Relaxed structures: B3PSb2

One point defect at a time was put into strained B3PSb2: P vacancy; P-on-B antisite (next to 3 P and 1 Sb); Sb vacancy (site 1 of 2). The perfect cell has 54 atoms. Its lattice was held, and the atoms relaxed.

A neutral P vacancy in B3PSb2 (P3m1), under +1% of biaxial strain in the (0001) plane ({111} on the underlying cubic axes), 54-atom cell, spin-polarized, relaxed in PBEsol (VASP):
{"group": "R3m", "cell": {"a": 10.739, "c": 26.028}, "sites": [["B", "3a", 0, 0, 0.2288], ["B", "3a", 0, 0, 0.563], ["B", "3a", 0, 0, 0.8979], ["B", "9b", 0.0636, 0.5318, 0.6611], ["B", "9b", 0.1104, 0.5552, 0.3269], ["B", "9b", 0.1107, 0.2215, 0.3261], ["B", "9b", 0.2215, 0.1108, 0.1098], ["B", "9b", 0.2218, 0.1109, 0.4452], ["B", "9b", 0.2222, 0.4443, 0.4462], ["B", "18c", 0.0008, 0.3321, 0.229], ["P", "3a", 0, 0, 0.3034], ["P", "3a", 0, 0, 0.6372], ["P", "18c", 0.0016, 0.3283, 0.3033], ["Sb", "9b", 0.1101, 0.5551, 0.7454], ["Sb", "9b", 0.1106, 0.2212, 0.748], ["Sb", "9b", 0.1109, 0.5555, 0.081], ["Sb", "9b", 0.2206, 0.1103, 0.8675], ["Sb", "9b", 0.2214, 0.1107, 0.1967], ["Sb", "9b", 0.2217, 0.1108, 0.5314]]}

A neutral P-on-B antisite (next to 3 P and 1 Sb) in B3PSb2 (P3m1), under +1% of biaxial strain in the (0001) plane ({111} on the underlying cubic axes), 54-atom cell, relaxed in PBEsol (VASP):
{"group": "R3m", "cell": {"a": 10.739, "c": 26.028}, "sites": [["B", "3a", 0, 0, 0.1035], ["B", "3a", 0, 0, 0.4377], ["B", "9b", 0.1087, 0.5544, 0.5555], ["B", "9b", 0.1105, 0.2211, 0.2219], ["B", "9b", 0.1106, 0.2212, 0.5578], ["B", "9b", 0.2193, 0.4386, 0.3411], ["B", "9b", 0.2216, 0.1108, 0.3403], ["B", "9b", 0.2219, 0.1109, 0.0073], ["B", "18c", 0.0108, 0.3405, 0.1042], ["P", "3a", 0, 0, 0.7643], ["P", "9b", 0.2036, 0.4072, 0.4141], ["P", "9b", 0.2212, 0.1106, 0.0817], ["P", "9b", 0.2216, 0.1108, 0.4148], ["Sb", "3a", 0, 0, 0.1907], ["Sb", "3a", 0, 0, 0.526], ["Sb", "3a", 0, 0, 0.8615], ["Sb", "9b", 0.11, 0.2199, 0.308], ["Sb", "9b", 0.1105, 0.2209, 0.6446], ["Sb", "9b", 0.1106, 0.5553, 0.6426], ["Sb", "18c", 0.0021, 0.3352, 0.192]]}

A neutral Sb vacancy (site 1 of 2) in B3PSb2 (P3m1), under +1% of biaxial strain in the (0001) plane ({111} on the underlying cubic axes), 54-atom cell, spin-polarized, relaxed in PBEsol (VASP):
{"group": "R3m", "cell": {"a": 10.739, "c": 26.028}, "sites": [["B", "3a", 0, 0, 0.1044], ["B", "3a", 0, 0, 0.4376], ["B", "3a", 0, 0, 0.7624], ["B", "9b", 0.1092, 0.2184, 0.8904], ["B", "9b", 0.1105, 0.5553, 0.8892], ["B", "9b", 0.1108, 0.2215, 0.5561], ["B", "9b", 0.2217, 0.1108, 0.674], ["B", "9b", 0.2221, 0.4441, 0.6743], ["B", "9b", 0.2221, 0.4441, 0.0072], ["B", "18c", 0.0005, 0.3346, 0.4377], ["P", "9b", 0.2193, 0.1097, 0.7487], ["P", "9b", 0.2219, 0.4437, 0.0817], ["P", "9b", 0.2221, 0.4442, 0.7485], ["Sb", "3a", 0, 0, 0.192], ["Sb", "3a", 0, 0, 0.5253], ["Sb", "9b", 0.1098, 0.2196, 0.9756], ["Sb", "9b", 0.111, 0.5555, 0.3092], ["Sb", "9b", 0.1111, 0.5555, 0.9758], ["Sb", "18c", 0.0057, 0.3377, 0.5252]]}
